Relaxed structures: La2PdZnSb2O2

In La2PdZnSb2O2, every Zn atom was replaced by Mg, Cu, Cd or Hg. Each began in the structure of La2PdZnSb2O2, and the atoms and the lattice relaxed within its symmetry.

La2PdMgSb2O2 (P-4m2), relaxed in PBEsol (VASP):
{"group": "P-4m2", "cell": {"a": 4.099, "c": 10.039}, "sites": [["La", "2g", 0, 0.5, 0.3821], ["Mg", "1b", 0.5, 0.5, 0], ["O", "1c", 0.5, 0.5, 0.5], ["O", "1d", 0, 0, 0.5], ["Pd", "1a", 0, 0, 0], ["Sb", "2g", 0, 0.5, 0.8137]]}

La2PdCuSb2O2 (P-4m2), relaxed in PBEsol (VASP):
{"group": "P-4m2", "cell": {"a": 4.244, "c": 8.708}, "sites": [["Cu", "1b", 0.5, 0.5, 0], ["La", "2g", 0, 0.5, 0.372], ["O", "1c", 0.5, 0.5, 0.5], ["O", "1d", 0, 0, 0.5], ["Pd", "1a", 0, 0, 0], ["Sb", "2g", 0, 0.5, 0.8294]]}

La2PdCdSb2O2 (P-4m2), relaxed in PBEsol (VASP):
{"group": "P-4m2", "cell": {"a": 4.118, "c": 10.042}, "sites": [["Cd", "1b", 0.5, 0.5, 0], ["La", "2g", 0, 0.5, 0.3828], ["O", "1c", 0.5, 0.5, 0.5], ["O", "1d", 0, 0, 0.5], ["Pd", "1a", 0, 0, 0], ["Sb", "2g", 0, 0.5, 0.812]]}

La2PdHgSb2O2 (P-4m2), relaxed in PBEsol (VASP):
{"group": "P-4m2", "cell": {"a": 4.138, "c": 9.974}, "sites": [["Hg", "1b", 0.5, 0.5, 0], ["La", "2g", 0, 0.5, 0.3829], ["O", "1c", 0.5, 0.5, 0.5], ["O", "1d", 0, 0, 0.5], ["Pd", "1a", 0, 0, 0], ["Sb", "2g", 0, 0.5, 0.8114]]}

La2PdCdSb2O2 (P-4m2), held on the lattice of La2PdZnSb2O2, relaxed in r2SCAN (VASP):
{"group": "P-4m2", "cell": {"a": 4.105, "c": 10.071}, "sites": [["Cd", "1b", 0.5, 0.5, 0], ["La", "2g", 0, 0.5, 0.3817], ["O", "1c", 0.5, 0.5, 0.5], ["O", "1d", 0, 0, 0.5], ["Pd", "1a", 0, 0, 0], ["Sb", "2g", 0, 0.5, 0.8122]]}

La2PdCdSb2O2 (P-4m2), held on the lattice of La2PdZnSb2O2, relaxed in PBEsol (VASP):
{"group": "P-4m2", "cell": {"a": 4.064, "c": 9.909}, "sites": [["Cd", "1b", 0.5, 0.5, 0], ["La", "2g", 0, 0.5, 0.3801], ["O", "1c", 0.5, 0.5, 0.5], ["O", "1d", 0, 0, 0.5], ["Pd", "1a", 0, 0, 0], ["Sb", "2g", 0, 0.5, 0.8098]]}
